Orthorhombic In3Al2N4Sb from first principles

In3Al2N4Sb was derived from In3Al2N4P (Imm2; itself made from InN by substitution) by replacing P by Sb.

How was it computed?
r2SCAN: meta-GGA DFT (our DFT code), gave the structure
HSE06: hybrid DFT (our DFT code), relaxed for itself
PBEsol: plane-wave DFT (our DFT code), relaxed for itself
MACE-MPA-0: machine-learned potential, relaxed for itself

Computing times, on virtual CPUs of a shared AMD EPYC server
Method | k-points | One run
r2SCAN (our DFT code) | 9×9×9 | 3.5 min on 1 CPU
PBEsol (our DFT code) | 9×9×9 | 2.3 min on 1 CPU
mBEEF (VASP) | 9×9×9 | not given
r2SCAN+SOC (our DFT code) | 9×9×9 | 2.4 min on 4 CPUs
HSE06 (our DFT code) | 9×9×9 | 1.8 min on 16 CPUs
HSEsol (our DFT code) | 9×9×9 | 2 min on 16 CPUs
MACE-MPA-0 | n/a | under 1 s on 1 CPU
One run is the wall time to compute the 10-atom cell from scratch, at fixed geometry with those k-points, plus any analysis of its bands, orbitals and charges, which differs between methods.

An atom moved by 0.9 Å as the cell relaxed, so its bonds may not be those that it was built with. The cell's proportions changed by 32% as it relaxed. A machine-learned potential finds that this structure, once disturbed, distorts and gains at least 5 meV per atom. HSE06 tends to make a metal's bands too wide and its moments too large, so a GGA is often nearer to measurement. The density of states is a broadened average over interpolated bands, and can be 20% or more from the value at the Fermi level itself.

Where are the atoms?
The crystal is orthorhombic (Imm2). Its primitive cell in extended XYZ format, in Å:
10
Lattice="0 -3.2604 0 -3.37 0 0 1.685 -1.6302 -16.0823" pbc="T T T"
N -1.685 -3.26 -4.03
N 0 -1.63 -6.75
N 0 -1.63 -15.416
N 0 -1.63 -2.073
Al -1.685 -1.63 -3.077
Al 0 -3.26 -14.442
Sb -1.685 -3.26 -12.285
In 0 -3.26 -0.725
In 0 -3.26 -5.412
In -1.685 -1.63 -8.16

What is known of its stability?
At 0 K, r2SCAN finds almost no stiffness against one strain.

What does the calculation predict?
Property | r2SCAN | HSE06 | PBEsol | MACE-MPA-0
Formation energy (eV/atom) | −0.364 | −0.233 | −0.269 | −0.277
Volume per atom (Å³) | 17.67 | 17.61 | 17.06 | 17.80
Density of states at E_F (states/eV per atom) | 0.13 | 0.11 | 0.17 | n/a
Highest phonon at Γ (cm⁻¹) | n/a | n/a | 676 | 665

It has no band gap in r2SCAN. It has none in HSE06 or HSEsol either.